Relaxed structures: Tl2BiSbTe4

In Tl2BiSbTe4, every Tl atom was replaced by K, In or Cs. Each began in the structure of Tl2BiSbTe4, and the atoms and the lattice relaxed within its symmetry.

K2BiSbTe4 (C2/m), held on the lattice of Tl2BiSbTe4, relaxed in PBEsol:
{"group": "C2/m", "cell": {"a": 15.569, "b": 4.458, "c": 7.725, "beta": 99.54}, "sites": [["Bi", "2a", 0, 0, 0], ["K", "4i", 0.247, 0.5, 0.2485], ["Sb", "2d", 0, 0.5, 0.5], ["Te", "4i", 0.1085, 0, 0.3764], ["Te", "4i", 0.1103, 0.5, 0.8631]]}
